Trigonal CsRb3Gd4S8 from first principles

This crystal was modelled from RbGdSe2 (R-3m) by replacing 25% of the Rb by Cs in an ordered pattern, then replacing Se by S.

Method
The DFT code relaxed the cell in PBEsol, with the DFT code's soft PAW datasets, plane waves to 420 eV, Gaussian smearing of 0.02 eV. A copy was also relaxed with the hybrid HSE06 and the machine-learned potential MACE-MPA-0.

Computing times, on virtual CPUs of a shared AMD EPYC server
Method | k-points | One run
PBEsol | 4×4×4 | 96 s on 2 CPUs
r2SCAN | 4×4×4 | 57 s on 2 CPUs
HSE06 | 2×2×2 | 87 s on 2 CPUs
HSE12 | 2×2×2 | 93 s on 2 CPUs
MACE-MPA-0 | n/a | under 1 s on 1 CPU
One run is the wall time to compute the 16-atom cell from scratch, at fixed geometry with those k-points, plus any analysis of its bands, orbitals and charges, which differs between methods. Semilocal runs correct the energies, forces and stresses of HSE06 and HSE12 for a coarse k-mesh, and a single run's time leaves them out.

The formation energy's elemental references include the S8 molecule. PBEsol: Without U the 4f levels lie too near the Fermi level. HSE06: An open 4f shell can settle in one of several states, which need not be the lowest. The HSE06 k-mesh is coarse, which can put its gap about 0.05 eV off. Bulk CsRb3Gd4S8 was computed with parallel spins. At its relaxed geometry under PBEsol, the lower of two antiparallel starts ends within 15 meV per magnetic atom, so the true order is left open.

Structure
{"space_group": "R-3m (No. 166, hexagonal axes)", "abc_angstrom": [8.14, 8.14, 22.98], "angles": [90, 90, 120], "sites": [["S", "18h", 0.1674, 0.3347, 0.1032], ["S", "6c", 0, 0, 0.2312], ["Cs", "3a", 0, 0, 0], ["Rb", "9e", 0, 0.5, 0], ["Gd", "9d", 0, 0.5, 0.5], ["Gd", "3b", 0, 0, 0.5]]}

Stability
At 0 K, PBEsol finds no imaginary vibration at the zone centre.

Properties
Method | Band gap (eV) | Formation energy (eV/atom) | Spin moment per atom (μB) | Volume per atom (Å³)
PBEsol | 1.78 | −1.902 | 1.75 | 27.47
HSE06 | 2.94 | −2.015 | 1.75 | 28.62
MACE-MPA-0 | n/a | −1.853 | n/a | 29.02

In PBEsol the valence edge is mainly S p; the conduction edge is mainly Gd f.